Trigonal YIn2Ga3N6 from first principles

YIn2Ga3N6 was derived from InGaN2 (P3m1; itself made from GaN by substitution) by replacing 33.3% of the In by Y in an ordered pattern.

Quantum ESPRESSO relaxed the cell in PBEsol, with GBRV 1.5 ultrasoft PBEsol pseudopotentials, cutoffs of 50 Ry for the orbitals and 400 Ry for the density, and Gaussian smearing of 0.02 eV. That geometry also served for the hybrid HSE06@PBE (GPAW). A copy was also relaxed with the machine-learned potential PET-OMAD-S.

Computing times, on virtual CPUs of a shared server
Method | k-points | One run
PBEsol (Quantum ESPRESSO) | 5×5×5 | 2.5 min on 4 CPUs
r2SCAN (VASP) | 5×5×5 | not given
HSE06@PBE (GPAW) | 3×3×3 | not given
PET-OMAD-S | n/a | under 1 s on 1 CPU
One run is the wall time to compute the 12-atom cell from scratch, at fixed geometry with those k-points, plus any analysis of its bands, orbitals and charges, which differs between methods.

The crystal is trigonal (P31m). Its primitive cell in POSCAR format:
YIn2Ga3N6
1.0
0 0 5.5391
5.0759 -2.9306 0
5.0759 2.9306 0
N Ga Y In
6 3 1 2
Direct
0.8498 0.9888 0.0112
0.8498 0.3333 0.3222
0.8498 0.6778 0.6667
0.4113 0.3333 0.6667
0.3921 0.6667 0
0.3921 0 0.3333
0.5031 0.9963 0.0037
0.5031 0.3333 0.3296
0.5031 0.6704 0.6667
0.996 0.3333 0.6667
0 0.6667 0
0 0 0.3333

At 0 K, PET-OMAD-S finds no imaginary vibration at the zone centre.

Band gap (eV): PBEsol gives 1.04, HSE06@PBE gives 2.12
Formation energy (eV/atom): PBEsol gives −0.482, PET-OMAD-S gives −0.476
Volume per atom (Å³): PBEsol gives 13.73, PET-OMAD-S gives 13.79
Bulk modulus (GPa): PET-OMAD-S gives 141

In PBEsol the gap is indirect; the valence edge is mainly N p; the conduction edge is mainly N s and Ga s. The tight-binding model GFN1-xTB disagrees on the bulk modulus, giving 81 GPa. Local-orbital PBEsol in the program CP2K has no result, as it failed a test of convergence.